Computed properties of La2Ni2AsP (P-6m2)

The starting structure is a calculated one from the Open Quantum Materials Database.

How was it computed?
We optimised the atoms and lattice with plane-wave r2SCAN in our DFT code, keeping the symmetry. For comparison we relaxed it with the hybrid HSE06 (our DFT code).

Computing times, on virtual CPUs of a shared Intel Xeon server
Method | k-points | One run
r2SCAN (our DFT code) | 11×11×5 | 93 s on 1 CPU
LAK (VASP) | 11×11×5 | not given
HSE06 (our DFT code) | 9×9×4 | 2.4 min on 4 CPUs
HISS (our DFT code) | 9×9×4 | 2.1 min on 4 CPUs
PBEsol+DMFT (w2dynamics) | 14×14×6 | not given
One run is the wall time to compute the 6-atom cell from scratch, at fixed geometry with those k-points, plus any analysis of its bands, orbitals and charges, which differs between methods. DMFT's k-points and times are for primitive cells, which can have fewer atoms, and one run covers its bands and all the iterations of its loop.

The properties listed below are for a state with no moment on Ni. The formation energy's elemental references include orthorhombic P. The plasma energy is the unscreened one, from the bands' slopes on the Fermi surface, which was sampled on a fine grid of its own, and not on the k-mesh. It is not the plasmon's energy, which is shifted by transitions between bands. Among metals that have been measured, Drude fits to optical data mostly come within 10% of such values for simple and noble metals. They are up to about 40% lower for transition metals and their compounds, and lower still for strongly correlated ones. The mean over directions is a root mean square, and can be far from the value in any one direction: here the values in the basal plane and along c differ by a factor of up to 1.8. The resistivity is only the part that phonons cause in a perfect, ordered crystal, by the Boltzmann equation with harmonic phonons and no thermal expansion. In tests, half of 74 compounds measured 1.1 to 2 times r2SCAN's value, or 1.2 to 2.1 times PBEsol's, in part from their defects. A quarter measured more, carbides often several times as much, and a few about a third less than was computed. The mean over directions is the inverse of the mean conductivity, and is near a polycrystal's value. HSE06 tends to make a metal's bands too wide and its moments too large, so a GGA is often nearer to measurement.

What does the calculation predict?
Property | r2SCAN | HSE06
Formation energy (eV/atom) | −1.225 | −1.277
Volume per atom (Å³) | 19.85 | 19.67
Resistivity from phonons at 300 K (mean over directions), in μΩ cm | 36.0 | n/a
Drude plasma energy (mean over directions), in eV | 2.62 | n/a

It has no band gap in r2SCAN, and the states at the Fermi level are mainly La d and Ni d. It has none in HSE06 or HISS either. Dynamical mean-field theory (PBEsol+DMFT in w2dynamics; U = 8.5 eV and J = 0.93 eV on Ni d; a static U of 2 eV on As p and 2 eV on P p; no 4f states) describes the paramagnet at 600 K. Such results depend on U and J, and some true Mott insulators stay metals. The paramagnet is a Fermi liquid. It has a mass enhancement of 1.1 and no large unscreened d moment.

What is known of its stability?
At 0 K, r2SCAN finds no imaginary vibration in a supercell of 192 atoms.

Where are the atoms?
{"space_group": "P-6m2 (No. 187)", "abc_angstrom": [4.083, 4.083, 8.251], "angles": [90, 90, 120], "sites": [["P", "1e", 0.6667, 0.3333, 0], ["Ni", "1c", 0.3333, 0.6667, 0], ["Ni", "1f", 0.6667, 0.3333, 0.5], ["As", "1d", 0.3333, 0.6667, 0.5], ["La", "2g", 0, 0, 0.2442]]}